Crystal record: KScS2 (P-3m1)

This crystal was derived from LiScS2 (P-3m1) by replacing Li by K.

Method
We optimised the atoms and lattice with plane-wave r2SCAN in VASP, keeping the symmetry. We then ran the hybrid HSE06 (Quantum ESPRESSO) on the result.

Computing times, on virtual CPUs of a shared AMD EPYC server
Method | k-points | One run
r2SCAN (VASP) | 9×9×5 | not given
OFR2 (VASP) | 9×9×5 | not given
SCAN (GPAW) | 9×9×5 | 3.8 min on 2 CPUs
LC-ωPBE (VASP) | 5×5×3 | not given
HSE06 (Quantum ESPRESSO) | 5×5×3 | not given
One run is the wall time to compute the 4-atom cell from scratch, at fixed geometry with those k-points, plus any analysis of its bands, orbitals and charges, which differs between methods.

The HSE06 k-mesh misses a band edge, which was reached by a step of 0.08 eV along the r2SCAN bands. The formation energy's elemental references include the S8 molecule. For the thermal conductivity, force constants were fitted to randomly displaced supercells, with k-meshes of their own, for the phonons' Boltzmann equation with three-phonon, four-phonon and isotope scattering. The crystal is perfect, ordered and at its 0 K volume, and conduction and scattering by electrons are left out. With r2SCAN or PBEsol, half of about 90 measured crystals came within a fifth and nine in ten within a factor of 2, not counting the softest and most anharmonic, for which no value is given. Where no program gave Born charges under r2SCAN, PBEsol's were used, which in eleven tests changed a value by up to 4%. A learned potential lacks long-range dipole forces, and is typically 10 to 25% from DFT.

Structure
Trigonal, P-3m1 (No. 164), with a = 3.806 Å, c = 7.435 Å
K 1a (0, 0, 0)
S 2d (1/3, 2/3, 0.309)
Sc 1b (0, 0, 1/2)

Stability
At 0 K, r2SCAN finds no imaginary vibration at the zone centre.

Properties
Property | Method and value
Band gap (eV) | r2SCAN gives 2.19, HSE06 gives 2.88
Formation energy (eV/atom) | r2SCAN gives −2.008
Volume per atom (Å³) | r2SCAN gives 23.32
Mean lattice thermal conductivity at 300 K (W/(m K)) | r2SCAN gives 6.03

In r2SCAN the gap is indirect; the valence edge is mainly S p; the conduction edge is mainly Sc d. LC-ωPBE typically makes a semiconductor's gap 4.5 eV too wide. The hybrid LC-ωPBE in the program VASP disagrees on the band gap, giving 7.83 eV. Local-orbital LDA in the program SIESTA disagrees on the volume per atom, giving 21.64 Å³.

Experiment
A sample of this composition has been made, with a cell that fits R-3m (Havlák et al., 2015).